Relaxed structures: Pd5Ag3

In Pd5Ag3, a fraction x of the Ag atoms was replaced by Au. Every composition used one cell of 8 atoms with 3 of these sites, and the atoms and the lattice relaxed.

Pd5Ag3 (Cmmm), relaxed in r2SCAN (our DFT code):
{"group": "Cmmm", "cell": {"a": 7.882, "b": 8.087, "c": 3.946}, "sites": [["Ag", "2b", 0, 0.5, 0], ["Ag", "4h", 0.2492, 0, 0.5], ["Pd", "2a", 0, 0, 0], ["Pd", "4e", 0.25, 0.25, 0], ["Pd", "4j", 0, 0.2466, 0.5]]}

Pd5Ag3 (Cmmm), relaxed in PBEsol (our DFT code):
{"group": "Cmmm", "cell": {"a": 7.823, "b": 7.977, "c": 3.912}, "sites": [["Ag", "2b", 0, 0.5, 0], ["Ag", "4h", 0.2499, 0.5, 0.5], ["Pd", "2a", 0, 0, 0], ["Pd", "4e", 0.25, 0.25, 0], ["Pd", "4j", 0, 0.2458, 0.5]]}

Pd5Ag3 (Cmmm), relaxed in r2SCAN+rVV10 (our DFT code):
{"group": "Cmmm", "cell": {"a": 7.838, "b": 8.049, "c": 3.925}, "sites": [["Ag", "2b", 0, 0.5, 0], ["Ag", "4h", 0.2494, 0, 0.5], ["Pd", "2a", 0, 0, 0], ["Pd", "4e", 0.25, 0.25, 0], ["Pd", "4j", 0, 0.2467, 0.5]]}

Pd5Ag3 (Cmmm), relaxed in HSE06 (our DFT code):
{"group": "Cmmm", "cell": {"a": 7.828, "b": 8.143, "c": 3.983}, "sites": [["Ag", "2b", 0, 0.5, 0], ["Ag", "4h", 0.2475, 0, 0.5], ["Pd", "2a", 0, 0, 0], ["Pd", "4e", 0.25, 0.25, 0], ["Pd", "4j", 0, 0.2487, 0.5]]}

Pd5Ag3 (Cmmm), relaxed in LDA (SIESTA):
{"group": "Cmmm", "cell": {"a": 7.749, "b": 7.905, "c": 3.867}, "sites": [["Ag", "2b", 0, 0.5, 0], ["Ag", "4h", 0.2499, 0, 0.5], ["Pd", "2a", 0, 0, 0], ["Pd", "4e", 0.25, 0.25, 0], ["Pd", "4j", 0, 0.2454, 0.5]]}

Pd5Ag2Au (Cmmm), relaxed in PBEsol (our DFT code):
{"group": "Cmmm", "cell": {"a": 7.883, "b": 7.897, "c": 3.932}, "sites": [["Ag", "4h", 0.2484, 0, 0.5], ["Au", "2b", 0, 0.5, 0], ["Pd", "2a", 0, 0, 0], ["Pd", "4e", 0.25, 0.25, 0], ["Pd", "4j", 0, 0.2472, 0.5]]}

Pd5Ag2Au (Cmmm), relaxed in r2SCAN+rVV10 (our DFT code):
{"group": "Cmmm", "cell": {"a": 7.916, "b": 7.943, "c": 3.946}, "sites": [["Ag", "4h", 0.2481, 0, 0.5], ["Au", "2b", 0, 0.5, 0], ["Pd", "2a", 0, 0, 0], ["Pd", "4e", 0.25, 0.25, 0], ["Pd", "4j", 0, 0.2474, 0.5]]}

Pd5Ag2Au (Cmmm), relaxed in HSE06 (our DFT code):
{"group": "Cmmm", "cell": {"a": 7.855, "b": 8.075, "c": 4.002}, "sites": [["Ag", "4h", 0.2469, 0, 0.5], ["Au", "2b", 0, 0.5, 0], ["Pd", "2a", 0, 0, 0], ["Pd", "4e", 0.25, 0.25, 0], ["Pd", "4j", 0, 0.2497, 0.5]]}

Pd5Ag2Au (Cmmm), relaxed in LDA (SIESTA):
{"group": "Cmmm", "cell": {"a": 7.813, "b": 7.823, "c": 3.892}, "sites": [["Ag", "4h", 0.2476, 0, 0.5], ["Au", "2b", 0, 0.5, 0], ["Pd", "2a", 0, 0, 0], ["Pd", "4e", 0.25, 0.25, 0], ["Pd", "4j", 0, 0.2466, 0.5]]}

Pd5AgAu2 (Cmmm), relaxed in PBEsol (our DFT code):
{"group": "Cmmm", "cell": {"a": 7.863, "b": 7.969, "c": 3.924}, "sites": [["Ag", "2b", 0, 0.5, 0], ["Au", "4h", 0.2486, 0, 0.5], ["Pd", "2a", 0, 0, 0], ["Pd", "4e", 0.25, 0.25, 0], ["Pd", "4j", 0, 0.2474, 0.5]]}

Pd5AgAu2 (Cmmm), relaxed in r2SCAN+rVV10 (our DFT code):
{"group": "Cmmm", "cell": {"a": 7.875, "b": 8.04, "c": 3.934}, "sites": [["Ag", "2b", 0, 0.5, 0], ["Au", "4h", 0.248, 0, 0.5], ["Pd", "2a", 0, 0, 0], ["Pd", "4e", 0.25, 0.25, 0], ["Pd", "4j", 0, 0.248, 0.5]]}

Pd5Au3 (Cmmm), relaxed in PBEsol (our DFT code):
{"group": "Cmmm", "cell": {"a": 7.904, "b": 7.927, "c": 3.939}, "sites": [["Au", "2b", 0, 0.5, 0], ["Au", "4h", 0.2471, 0, 0.5], ["Pd", "2a", 0, 0, 0], ["Pd", "4e", 0.25, 0.25, 0], ["Pd", "4j", 0, 0.2482, 0.5]]}

Pd5Au3 (Cmmm), relaxed in r2SCAN+rVV10 (our DFT code):
{"group": "Cmmm", "cell": {"a": 7.933, "b": 7.99, "c": 3.941}, "sites": [["Au", "2b", 0, 0.5, 0], ["Au", "4h", 0.2469, 0, 0.5], ["Pd", "2a", 0, 0, 0], ["Pd", "4e", 0.25, 0.25, 0], ["Pd", "4j", 0, 0.2483, 0.5]]}

Pd5Au3 (Cmmm), relaxed in HSE06 (our DFT code):
{"group": "Cmmm", "cell": {"a": 7.862, "b": 8.109, "c": 3.986}, "sites": [["Au", "2b", 0, 0.5, 0], ["Au", "4h", 0.2459, 0, 0.5], ["Pd", "2a", 0, 0, 0], ["Pd", "4e", 0.25, 0.25, 0], ["Pd", "4j", 0, 0.25, 0.5]]}

Pd5Au3 (Cmmm), relaxed in LDA (SIESTA):
{"group": "Cmmm", "cell": {"a": 7.821, "b": 7.87, "c": 3.909}, "sites": [["Au", "2b", 0, 0.5, 0], ["Au", "4j", 0, 0.2456, 0.5], ["Pd", "2a", 0, 0, 0], ["Pd", "4e", 0.25, 0.25, 0], ["Pd", "4h", 0.2482, 0, 0.5]]}
